Relaxed structures: Cd2AsCl

Biaxial strain was applied to Cd2AsCl in the (0001) plane. Positive strain is tensile. Indices refer to the conventional cell of the ordered crystal (R3m). The atoms and the rest of the lattice relaxed, so that the only stress is the imposed one.

Cd2AsCl (R3m), relaxed in PBEsol (GPAW):
{"group": "R3m", "cell": {"a": 4.403, "c": 20.417}, "sites": [["As", "3a", 0, 0, 0.1349], ["Cd", "3a", 0, 0, 0.011], ["Cd", "3a", 0, 0, 0.4794], ["Cl", "3a", 0, 0, 0.6247]]}

Cd2AsCl (R3m), +0.8% biaxial strain in the (0001) plane, relaxed in PBEsol (GPAW):
{"group": "R3m", "cell": {"a": 4.438, "c": 20.264}, "sites": [["As", "3a", 0, 0, 0.8645], ["Cd", "3a", 0, 0, 0.5211], ["Cd", "3a", 0, 0, 0.9894], ["Cl", "3a", 0, 0, 0.375]]}

Cd2AsCl (R3m), +1.6% biaxial strain in the (0001) plane, relaxed in PBEsol (GPAW):
{"group": "R3m", "cell": {"a": 4.473, "c": 20.117}, "sites": [["As", "3a", 0, 0, 0.1361], ["Cd", "3a", 0, 0, 0.0104], ["Cd", "3a", 0, 0, 0.4783], ["Cl", "3a", 0, 0, 0.6252]]}

Cd2AsCl (R3m), +2.4% biaxial strain in the (0001) plane, relaxed in PBEsol (GPAW):
{"group": "R3m", "cell": {"a": 4.509, "c": 19.977}, "sites": [["As", "3a", 0, 0, 0.1366], ["Cd", "3a", 0, 0, 0.0101], ["Cd", "3a", 0, 0, 0.4779], ["Cl", "3a", 0, 0, 0.6254]]}

Cd2AsCl (R3m), +2.4% biaxial strain in the (0001) plane, other dimensions held, relaxed in PBEsol (GPAW):
{"group": "R3m", "cell": {"a": 4.509, "c": 20.414}, "sites": [["As", "3a", 0, 0, 0.1353], ["Cd", "3a", 0, 0, 0.0113], ["Cd", "3a", 0, 0, 0.4777], ["Cl", "3a", 0, 0, 0.6257]]}
